Computed properties of YZn2Si (Amm2)

This crystal was built from YZn2Ga (Amm2) by replacing Ga by Si.

Method
We optimised the atoms and lattice with plane-wave r2SCAN, keeping the symmetry. For comparison we relaxed it with PBEsol and the machine-learned potential PET-OMat-S.

Computing times, on virtual CPUs of a shared AMD EPYC server
Method | k-points | One run
r2SCAN | 6×10×10 | 1.9 min on 1 CPU
PBEsol | 6×10×10 | 79 s on 1 CPU
r2SCAN+SOC | 6×10×10 | 2.7 min on 2 CPUs
HSE06 | 5×8×8 | 1.7 min on 6 CPUs
PET-OMat-S | n/a | under 1 s on 1 CPU
One run is the wall time to compute the 8-atom cell from scratch, at fixed geometry with those k-points, plus any analysis of its bands, orbitals and charges, which differs between methods.

A machine-learned potential finds that this structure, once disturbed, distorts and gains at least 26 meV per atom. The density of states is a broadened average over interpolated bands, and can be 20% or more from the value at the Fermi level itself.

Structure
The crystal is orthorhombic (Amm2). Its primitive cell in JSON:
{"lattice_angstrom": [[6.4232, 0.0, 0.0], [0.0, 2.1607, 5.1561], [0.0, -2.1607, 5.1561]], "species": ["Zn", "Zn", "Zn", "Zn", "Si", "Si", "Y", "Y"], "fractional": [[0.0, 0.287, 0.287], [0.5, 0.8903, 0.8903], [0.1916, 0.7182, 0.7182], [0.8084, 0.7182, 0.7182], [0.3148, 0.4929, 0.4929], [0.6852, 0.4929, 0.4929], [0.0, 0.9964, 0.9964], [0.5, 0.1846, 0.1846]]}

Stability
At 0 K, PBEsol finds it unstable against strain.

Properties
Method | Formation energy (eV/atom) | Volume per atom (Å³) | Density of states at E_F (states/eV per atom) | Highest phonon at Γ (cm⁻¹)
r2SCAN | −0.417 | 17.89 | 0.29 | n/a
PBEsol | −0.430 | 17.37 | 0.32 | 391
PET-OMat-S | −0.393 | 18.10 | n/a | 343

It has no band gap in r2SCAN. It has none in HSE06 either.